Relaxed structures: Ba2LaSbO6

In Ba2LaSbO6, every Ba atom was replaced by Mg, Zn or Cd. Each began in the structure of Ba2LaSbO6, and the atoms and the lattice relaxed within its symmetry.

Ba2LaSbO6 (R-3), relaxed in PBE (SIESTA):
{"group": "R-3", "cell": {"a": 6.217, "c": 15.016}, "sites": [["Ba", "6c", 0, 0, 0.2523], ["La", "3a", 0, 0, 0], ["O", "18f", 0.0273, 0.4607, 0.2454], ["Sb", "3b", 0, 0, 0.5]]}

Mg2LaSbO6 (R-3), relaxed in PBE (SIESTA):
{"group": "R-3", "cell": {"a": 5.663, "c": 14.644}, "sites": [["La", "3a", 0, 0, 0], ["Mg", "6c", 0, 0, 0.2966], ["O", "18f", 0.0185, 0.2912, 0.4122], ["Sb", "3b", 0, 0, 0.5]]}

Zn2LaSbO6 (R-3), relaxed in PBE (SIESTA):
{"group": "R-3", "cell": {"a": 5.392, "c": 16.847}, "sites": [["La", "3a", 0, 0, 0], ["O", "18f", 0.0066, 0.3584, 0.2333], ["Sb", "3b", 0, 0, 0.5], ["Zn", "6c", 0, 0, 0.1929]]}

Cd2LaSbO6 (R-3), relaxed in PBE (SIESTA):
{"group": "R-3", "cell": {"a": 5.896, "c": 14.725}, "sites": [["Cd", "6c", 0, 0, 0.275], ["La", "3a", 0, 0, 0], ["O", "18f", 0.0162, 0.7294, 0.5834], ["Sb", "3b", 0, 0, 0.5]]}
